Relaxed structures: TaWS2Se2

In TaWS2Se2, one S atom in 8 (next to 3 Ta) was replaced by Cl, Br or Sb. All runs used one cell of 24 atoms, in which the atoms and the lattice relaxed.

Cl substituting for S (next to 3 Ta) in TaWS2Se2 (P3m1), 1 in 8, relaxed in PBE+D3(BJ) (GPAW):
{"group": "P3m1", "cell": {"a": 6.57, "c": 12.423}, "sites": [["Cl", "1a", 0, 0, 0.1182], ["S", "1b", "1/3", "2/3", 0.623], ["S", "3d", 0.0035, 0.5018, 0.1189], ["S", "3d", 0.3329, 0.1665, 0.623], ["Se", "1a", 0, 0, 0.3779], ["Se", "1b", "1/3", "2/3", 0.8814], ["Se", "3d", 0.0001, 0.5001, 0.3883], ["Se", "3d", 0.3339, 0.1669, 0.8812], ["Ta", "1b", "1/3", "2/3", 0.2469], ["Ta", "3d", 0.3511, 0.1756, 0.2463], ["W", "1a", 0, 0, 0.7449], ["W", "3d", 0.0001, 0.5001, 0.7448]]}

Br substituting for S (next to 3 Ta) in TaWS2Se2 (P3m1), 1 in 8, relaxed in PBE+D3(BJ) (GPAW):
{"group": "P3m1", "cell": {"a": 6.589, "c": 12.499}, "sites": [["Br", "1a", 0, 0, 0.1088], ["S", "1b", "1/3", "2/3", 0.6228], ["S", "3d", 0.0036, 0.5018, 0.1222], ["S", "3d", 0.3327, 0.1663, 0.6228], ["Se", "1a", 0, 0, 0.3777], ["Se", "1b", "1/3", "2/3", 0.8794], ["Se", "3d", 0.0008, 0.5004, 0.3898], ["Se", "3d", 0.3348, 0.1674, 0.8788], ["Ta", "1b", "1/3", "2/3", 0.2494], ["Ta", "3d", 0.3533, 0.1766, 0.2487], ["W", "1a", 0, 0, 0.744], ["W", "3d", 0.0003, 0.5002, 0.7436]]}

Sb substituting for S (next to 3 Ta) in TaWS2Se2 (P3m1), 1 in 8, relaxed in PBE+D3(BJ) (GPAW):
{"group": "P3m1", "cell": {"a": 6.537, "c": 12.73}, "sites": [["S", "1b", "1/3", "2/3", 0.6218], ["S", "3d", 0.3327, 0.1663, 0.6221], ["S", "3d", 0.5002, 0.0004, 0.1276], ["Sb", "1a", 0, 0, 0.0853], ["Se", "1a", 0, 0, 0.3926], ["Se", "1b", "1/3", "2/3", 0.8762], ["Se", "3d", 0.3355, 0.1678, 0.8751], ["Se", "3d", 0.5004, 0.0007, 0.3898], ["Ta", "1b", "1/3", "2/3", 0.2484], ["Ta", "3d", 0.3288, 0.1644, 0.2552], ["W", "1a", 0, 0, 0.7423], ["W", "3d", 0.001, 0.5005, 0.7412]]}
